Relaxed structures: BaScO3

In BaScO3, one Sc atom in 8 was replaced by Sn or Hf. All runs used one cell of 40 atoms, in which the atoms and the lattice relaxed.

BaScO3 (Pm-3m), relaxed in SG4 (VASP):
{"group": "Pm-3m", "cell": {"a": 4.151}, "sites": [["Ba", "1a", 0, 0, 0], ["O", "3c", 0, 0.5, 0.5], ["Sc", "1b", 0.5, 0.5, 0.5]]}

BaScO3 (Pm-3m), relaxed in r2SCAN+SOC (our DFT code):
{"group": "Pm-3m", "cell": {"a": 4.175}, "sites": [["Ba", "1a", 0, 0, 0], ["O", "3c", 0, 0.5, 0.5], ["Sc", "1b", 0.5, 0.5, 0.5]]}

Sn substituting for Sc in BaScO3 (Pm-3m), 1 in 8, relaxed in r2SCAN (our DFT code):
{"group": "Pm-3m", "cell": {"a": 8.343}, "sites": [["Ba", "8g", 0.2512, 0.2512, 0.2512], ["O", "6e", 0, 0, 0.247], ["O", "6f", 0.25, 0.5, 0.5], ["O", "12h", 0, 0.2497, 0.5], ["Sc", "1b", 0.5, 0.5, 0.5], ["Sc", "3c", 0, 0.5, 0.5], ["Sc", "3d", 0, 0, 0.5], ["Sn", "1a", 0, 0, 0]]}

Sn substituting for Sc in BaScO3 (Pm-3m), 1 in 8, relaxed in PBEsol (our DFT code):
{"group": "Pm-3m", "cell": {"a": 8.285}, "sites": [["Ba", "8g", 0.2514, 0.2514, 0.2514], ["O", "6e", 0, 0, 0.2484], ["O", "6f", 0.2501, 0.5, 0.5], ["O", "12h", 0, 0.2498, 0.5], ["Sc", "1b", 0.5, 0.5, 0.5], ["Sc", "3c", 0, 0.5, 0.5], ["Sc", "3d", 0, 0, 0.5], ["Sn", "1a", 0, 0, 0]]}

Sn substituting for Sc in BaScO3 (Pm-3m), 1 in 8, relaxed in SG4 (VASP):
{"group": "Pm-3m", "cell": {"a": 8.297}, "sites": [["Ba", "8g", 0.2514, 0.2514, 0.2514], ["O", "6e", 0, 0, 0.2482], ["O", "6f", 0.2501, 0.5, 0.5], ["O", "12h", 0, 0.2498, 0.5], ["Sc", "1b", 0.5, 0.5, 0.5], ["Sc", "3c", 0, 0.5, 0.5], ["Sc", "3d", 0, 0, 0.5], ["Sn", "1a", 0, 0, 0]]}

Sn substituting for Sc in BaScO3 (Pm-3m), 1 in 8, relaxed in r2SCAN+SOC (our DFT code):
{"group": "Pm-3m", "cell": {"a": 8.34}, "sites": [["Ba", "8g", 0.2512, 0.2512, 0.2512], ["O", "6e", 0, 0, 0.247], ["O", "6f", 0.2499, 0.5, 0.5], ["O", "12h", 0, 0.2496, 0.5], ["Sc", "1b", 0.5, 0.5, 0.5], ["Sc", "3c", 0, 0.5, 0.5], ["Sc", "3d", 0, 0, 0.5], ["Sn", "1a", 0, 0, 0]]}

Sn substituting for Sc in BaScO3 (Pm-3m), 1 in 8, relaxed in HSE06 (our DFT code):
{"group": "Pm-3m", "cell": {"a": 8.336}, "sites": [["Ba", "8g", 0.251, 0.251, 0.251], ["O", "6e", 0, 0, 0.2467], ["O", "6f", 0.2497, 0.5, 0.5], ["O", "12h", 0, 0.2495, 0.5], ["Sc", "1b", 0.5, 0.5, 0.5], ["Sc", "3c", 0, 0.5, 0.5], ["Sc", "3d", 0, 0, 0.5], ["Sn", "1a", 0, 0, 0]]}

Hf substituting for Sc in BaScO3 (Pm-3m), 1 in 8, relaxed in r2SCAN (our DFT code):
{"group": "Pm-3m", "cell": {"a": 8.355}, "sites": [["Ba", "8g", 0.252, 0.252, 0.252], ["Hf", "1a", 0, 0, 0], ["O", "6e", 0, 0, 0.2482], ["O", "6f", 0.2501, 0.5, 0.5], ["O", "12h", 0, 0.2498, 0.5], ["Sc", "1b", 0.5, 0.5, 0.5], ["Sc", "3c", 0, 0.5, 0.5], ["Sc", "3d", 0, 0, 0.5]]}

Hf substituting for Sc in BaScO3 (Pm-3m), 1 in 8, relaxed in PBEsol (our DFT code):
{"group": "Pm-3m", "cell": {"a": 8.295}, "sites": [["Ba", "8g", 0.2521, 0.2521, 0.2521], ["Hf", "1a", 0, 0, 0], ["O", "6e", 0, 0, 0.2488], ["O", "6f", 0.2501, 0.5, 0.5], ["O", "12h", 0, 0.2499, 0.5], ["Sc", "1b", 0.5, 0.5, 0.5], ["Sc", "3c", 0, 0.5, 0.5], ["Sc", "3d", 0, 0, 0.5]]}

Hf substituting for Sc in BaScO3 (Pm-3m), 1 in 8, relaxed in SG4 (VASP):
{"group": "Pm-3m", "cell": {"a": 8.304}, "sites": [["Ba", "8g", 0.252, 0.252, 0.252], ["Hf", "1a", 0, 0, 0], ["O", "6e", 0, 0, 0.248], ["O", "6f", 0.2501, 0.5, 0.5], ["O", "12h", 0, 0.2498, 0.5], ["Sc", "1b", 0.5, 0.5, 0.5], ["Sc", "3c", 0, 0.5, 0.5], ["Sc", "3d", 0, 0, 0.5]]}

Hf substituting for Sc in BaScO3 (Pm-3m), 1 in 8, relaxed in r2SCAN+SOC (our DFT code):
{"group": "Pm-3m", "cell": {"a": 8.353}, "sites": [["Ba", "8g", 0.2519, 0.2519, 0.2519], ["Hf", "1a", 0, 0, 0], ["O", "6e", 0, 0, 0.2482], ["O", "6f", 0.25, 0.5, 0.5], ["O", "12h", 0, 0.2498, 0.5], ["Sc", "1b", 0.5, 0.5, 0.5], ["Sc", "3c", 0, 0.5, 0.5], ["Sc", "3d", 0, 0, 0.5]]}

Hf substituting for Sc in BaScO3 (Pm-3m), 1 in 8, relaxed in HSE06 (our DFT code):
{"group": "Pm-3m", "cell": {"a": 8.35}, "sites": [["Ba", "8g", 0.2524, 0.2524, 0.2524], ["Hf", "1a", 0, 0, 0], ["O", "6e", 0, 0, 0.2484], ["O", "6f", 0.25, 0.5, 0.5], ["O", "12h", 0, 0.2499, 0.5], ["Sc", "1b", 0.5, 0.5, 0.5], ["Sc", "3c", 0, 0.5, 0.5], ["Sc", "3d", 0, 0, 0.5]]}
